Relaxed structures: In6P4AsSb

One point defect at a time was put into In6P4AsSb: In vacancy (site 1 of 6); Sb-on-In antisite (site 5 of 6). The perfect cell has 36 atoms. Its lattice was held, and the atoms relaxed.

In6P4AsSb (P3m1), relaxed in N12 (VASP):
{"group": "P3m1", "cell": {"a": 4.225, "c": 20.922}, "sites": [["As", "1a", 0, 0, 0.6348], ["In", "1a", 0, 0, 0.1582], ["In", "1a", 0, 0, 0.5103], ["In", "1a", 0, 0, 0.8386], ["In", "1b", "1/3", "2/3", 0.3175], ["In", "1b", "1/3", "2/3", 0.6788], ["In", "1b", "1/3", "2/3", 0.9985], ["P", "1a", 0, 0, 0.2801], ["P", "1a", 0, 0, 0.9602], ["P", "1b", "1/3", "2/3", 0.1202], ["P", "1b", "1/3", "2/3", 0.8002], ["Sb", "1b", "1/3", "2/3", 0.4525]]}

A neutral In vacancy (site 1 of 6) in In6P4AsSb (P3m1), 36-atom cell, spin-polarized, relaxed in r2SCAN (our DFT code):
{"group": "P31m", "cell": {"a": 7.384, "c": 21.112}, "sites": [["As", "1a", 0, 0, 0.3641], ["As", "2b", "1/3", "2/3", 0.3662], ["In", "1a", 0, 0, 0.1598], ["In", "1a", 0, 0, 0.4879], ["In", "2b", "1/3", "2/3", 0.1591], ["In", "2b", "1/3", "2/3", 0.4908], ["In", "2b", "1/3", "2/3", 0.8418], ["In", "3c", 0, 0.6651, 0.3207], ["In", "3c", 0, 0.6681, 0.9976], ["In", "3c", 0, 0.6759, 0.6878], ["P", "1a", 0, 0, 0.0387], ["P", "1a", 0, 0, 0.731], ["P", "2b", "1/3", "2/3", 0.0378], ["P", "2b", "1/3", "2/3", 0.7191], ["P", "3c", 0, 0.6655, 0.8769], ["P", "3c", 0, 0.666, 0.1994], ["Sb", "3c", 0, 0.6699, 0.5499]]}

A neutral In vacancy (site 1 of 6) in In6P4AsSb (P3m1), 36-atom cell, spin-polarized, relaxed in PBEsol (our DFT code) (doubtful):
{"group": "P31m", "cell": {"a": 7.35, "c": 20.989}, "sites": [["As", "1a", 0, 0, 0.363], ["As", "2b", "1/3", "2/3", 0.367], ["In", "1a", 0, 0, 0.1593], ["In", "1a", 0, 0, 0.4869], ["In", "2b", "1/3", "2/3", 0.1577], ["In", "2b", "1/3", "2/3", 0.4922], ["In", "2b", "1/3", "2/3", 0.8428], ["In", "3c", 0, 0.6638, 0.3202], ["In", "3c", 0, 0.6688, 0.9953], ["In", "3c", 0, 0.6806, 0.6902], ["P", "1a", 0, 0, 0.0379], ["P", "1a", 0, 0, 0.7394], ["P", "2b", "1/3", "2/3", 0.0359], ["P", "2b", "1/3", "2/3", 0.7196], ["P", "3c", 0, 0.6654, 0.1985], ["P", "3c", 0, 0.6771, 0.8743], ["Sb", "3c", 0, 0.6726, 0.5518]]}

A neutral In vacancy (site 1 of 6) in In6P4AsSb (P3m1), 36-atom cell, spin-polarized, relaxed in N12 (VASP) (doubtful):
{"group": "P31m", "cell": {"a": 7.318, "c": 20.922}, "sites": [["As", "1a", 0, 0, 0.3637], ["As", "2b", "1/3", "2/3", 0.365], ["In", "1a", 0, 0, 0.1587], ["In", "1a", 0, 0, 0.488], ["In", "2b", "1/3", "2/3", 0.1584], ["In", "2b", "1/3", "2/3", 0.4899], ["In", "2b", "1/3", "2/3", 0.8434], ["In", "3c", 0, 0.6658, 0.3192], ["In", "3c", 0, 0.6672, 0.9971], ["In", "3c", 0, 0.6768, 0.69], ["P", "1a", 0, 0, 0.0378], ["P", "1a", 0, 0, 0.7329], ["P", "2b", "1/3", "2/3", 0.0374], ["P", "2b", "1/3", "2/3", 0.7206], ["P", "3c", 0, 0.6663, 0.1982], ["P", "3c", 0, 0.667, 0.877], ["Sb", "3c", 0, 0.6691, 0.5509]]}

A neutral Sb-on-In antisite (site 5 of 6) in In6P4AsSb (P3m1), 36-atom cell, spin-polarized, relaxed in r2SCAN (our DFT code):
{"group": "P31m", "cell": {"a": 7.384, "c": 21.112}, "sites": [["As", "1a", 0, 0, 0.3618], ["As", "2b", "1/3", "2/3", 0.3675], ["In", "1a", 0, 0, 0.4863], ["In", "1a", 0, 0, 0.8415], ["In", "2b", "1/3", "2/3", 0.1603], ["In", "2b", "1/3", "2/3", 0.4915], ["In", "2b", "1/3", "2/3", 0.8409], ["In", "3c", 0, 0.6606, 0.3224], ["In", "3c", 0, 0.6653, 0.0012], ["In", "3c", 0, 0.6677, 0.6813], ["P", "1a", 0, 0, 0.0391], ["P", "1a", 0, 0, 0.7197], ["P", "2b", "1/3", "2/3", 0.0392], ["P", "2b", "1/3", "2/3", 0.7188], ["P", "3c", 0, 0.6429, 0.2018], ["P", "3c", 0, 0.6666, 0.8795], ["Sb", "1a", 0, 0, 0.1661], ["Sb", "3c", 0, 0.6705, 0.5469]]}

A neutral Sb-on-In antisite (site 5 of 6) in In6P4AsSb (P3m1), 36-atom cell, spin-polarized, relaxed in PBEsol (our DFT code):
{"group": "P31m", "cell": {"a": 7.35, "c": 20.989}, "sites": [["As", "1a", 0, 0, 0.3612], ["As", "2b", "1/3", "2/3", 0.3676], ["In", "1a", 0, 0, 0.4856], ["In", "1a", 0, 0, 0.8422], ["In", "2b", "1/3", "2/3", 0.1599], ["In", "2b", "1/3", "2/3", 0.4918], ["In", "2b", "1/3", "2/3", 0.8413], ["In", "3c", 0, 0.6603, 0.3222], ["In", "3c", 0, 0.6654, 0.001], ["In", "3c", 0, 0.6678, 0.6821], ["P", "1a", 0, 0, 0.0384], ["P", "1a", 0, 0, 0.7202], ["P", "2b", "1/3", "2/3", 0.0388], ["P", "2b", "1/3", "2/3", 0.719], ["P", "3c", 0, 0.6445, 0.2015], ["P", "3c", 0, 0.6664, 0.8792], ["Sb", "1a", 0, 0, 0.1657], ["Sb", "3c", 0, 0.6715, 0.5474]]}

A neutral Sb-on-In antisite (site 5 of 6) in In6P4AsSb (P3m1), 36-atom cell, spin-polarized, relaxed in N12 (VASP):
{"group": "P31m", "cell": {"a": 7.318, "c": 20.922}, "sites": [["As", "1a", 0, 0, 0.3615], ["As", "2b", "1/3", "2/3", 0.3673], ["In", "1a", 0, 0, 0.4862], ["In", "1a", 0, 0, 0.8421], ["In", "2b", "1/3", "2/3", 0.1602], ["In", "2b", "1/3", "2/3", 0.4917], ["In", "2b", "1/3", "2/3", 0.8411], ["In", "3c", 0, 0.6607, 0.3217], ["In", "3c", 0, 0.665, 0.0011], ["In", "3c", 0, 0.6678, 0.6823], ["P", "1a", 0, 0, 0.038], ["P", "1a", 0, 0, 0.7205], ["P", "2b", "1/3", "2/3", 0.0391], ["P", "2b", "1/3", "2/3", 0.7193], ["P", "3c", 0, 0.6457, 0.2011], ["P", "3c", 0, 0.6663, 0.8795], ["Sb", "1a", 0, 0, 0.1648], ["Sb", "3c", 0, 0.6709, 0.5475]]}
